Relaxed structures: Hf3ZrN2

In Hf3ZrN2, every Zr atom was replaced by Ti, Mo or Ru. Each began in the structure of Hf3ZrN2, and the atoms and the lattice relaxed within its symmetry.

Hf3ZrN2 (Cc), unstable to distortion according to a learned potential, relaxed in PBE (VASP):
{"group": "Cc", "cell": {"a": 6.509, "b": 10.979, "c": 6.175, "beta": 121.8}, "sites": [["Hf", "4a", 0.0118, 0.2152, 0.7709], ["Hf", "4a", 0.0121, 0.2836, 0.27], ["Hf", "4a", 0.2381, 0.4653, 0.7233], ["N", "4a", 0.371, 0.3746, 0.4941], ["N", "4a", 0.3781, 0.1277, 0.9973], ["Zr", "4a", 0.2388, 0.0338, 0.224]]}

Hf3MoN2 (Cc), held on the lattice of Hf3ZrN2, relaxed in PBE (VASP):
{"group": "Cc", "cell": {"a": 6.509, "b": 10.98, "c": 6.174, "beta": 121.8}, "sites": [["Hf", "4a", 0.0107, 0.2083, 0.7622], ["Hf", "4a", 0.251, 0.4589, 0.7398], ["Hf", "4a", 0.4957, 0.2049, 0.7497], ["Mo", "4a", 0.2463, 0.0417, 0.2395], ["N", "4a", 0.3711, 0.118, 0.9949], ["N", "4a", 0.3751, 0.3734, 0.4935]]}
